Relaxed structures: Mo4IrPt3

Biaxial strain was applied to Mo4IrPt3 in the (001) plane. Positive strain is tensile. Indices refer to the conventional cell of the ordered crystal (Pmm2). The atoms and the rest of the lattice relaxed, so that the only stress is the imposed one.

Mo4IrPt3 (Pmm2), relaxed in LDA (GPAW):
{"group": "Pmm2", "cell": {"a": 2.707, "b": 4.406, "c": 9.695}, "sites": [["Ir", "1c", 0.5, 0, 0.1661], ["Mo", "1a", 0, 0, 0.4135], ["Mo", "1a", 0, 0, 0.9207], ["Mo", "1b", 0, 0.5, 0.0844], ["Mo", "1b", 0, 0.5, 0.5815], ["Pt", "1c", 0.5, 0, 0.6671], ["Pt", "1d", 0.5, 0.5, 0.333], ["Pt", "1d", 0.5, 0.5, 0.8338]]}

Mo4IrPt3 (Pmm2), -0.75% biaxial strain in the (001) plane, relaxed in LDA (GPAW):
{"group": "Pmm2", "cell": {"a": 2.687, "b": 4.373, "c": 9.745}, "sites": [["Ir", "1c", 0.5, 0, 0.1662], ["Mo", "1a", 0, 0, 0.4138], ["Mo", "1a", 0, 0, 0.9211], ["Mo", "1b", 0, 0.5, 0.0842], ["Mo", "1b", 0, 0.5, 0.581], ["Pt", "1c", 0.5, 0, 0.6675], ["Pt", "1d", 0.5, 0.5, 0.3326], ["Pt", "1d", 0.5, 0.5, 0.8337]]}

Mo4IrPt3 (Pmm2), -1.5% biaxial strain in the (001) plane, relaxed in LDA (GPAW):
{"group": "Pmm2", "cell": {"a": 2.667, "b": 4.34, "c": 9.798}, "sites": [["Ir", "1c", 0.5, 0, 0.1662], ["Mo", "1a", 0, 0, 0.4141], ["Mo", "1a", 0, 0, 0.9214], ["Mo", "1b", 0, 0.5, 0.084], ["Mo", "1b", 0, 0.5, 0.5805], ["Pt", "1c", 0.5, 0, 0.6678], ["Pt", "1d", 0.5, 0.5, 0.3322], ["Pt", "1d", 0.5, 0.5, 0.8336]]}

Mo4IrPt3 (Pmm2), -2.25% biaxial strain in the (001) plane, relaxed in LDA (GPAW):
{"group": "Pmm2", "cell": {"a": 2.647, "b": 4.307, "c": 9.853}, "sites": [["Ir", "1c", 0.5, 0, 0.1663], ["Mo", "1a", 0, 0, 0.4145], ["Mo", "1a", 0, 0, 0.9219], ["Mo", "1b", 0, 0.5, 0.0838], ["Mo", "1b", 0, 0.5, 0.58], ["Pt", "1c", 0.5, 0, 0.6682], ["Pt", "1d", 0.5, 0.5, 0.3318], ["Pt", "1d", 0.5, 0.5, 0.8336]]}

Mo4IrPt3 (Pmm2), -2.25% biaxial strain in the (001) plane, other dimensions held, relaxed in LDA (GPAW):
{"group": "Pmm2", "cell": {"a": 2.647, "b": 4.307, "c": 9.695}, "sites": [["Ir", "1c", 0.5, 0, 0.1664], ["Mo", "1a", 0, 0, 0.4144], ["Mo", "1a", 0, 0, 0.9212], ["Mo", "1b", 0, 0.5, 0.0838], ["Mo", "1b", 0, 0.5, 0.5806], ["Pt", "1c", 0.5, 0, 0.6679], ["Pt", "1d", 0.5, 0.5, 0.3322], ["Pt", "1d", 0.5, 0.5, 0.8334]]}
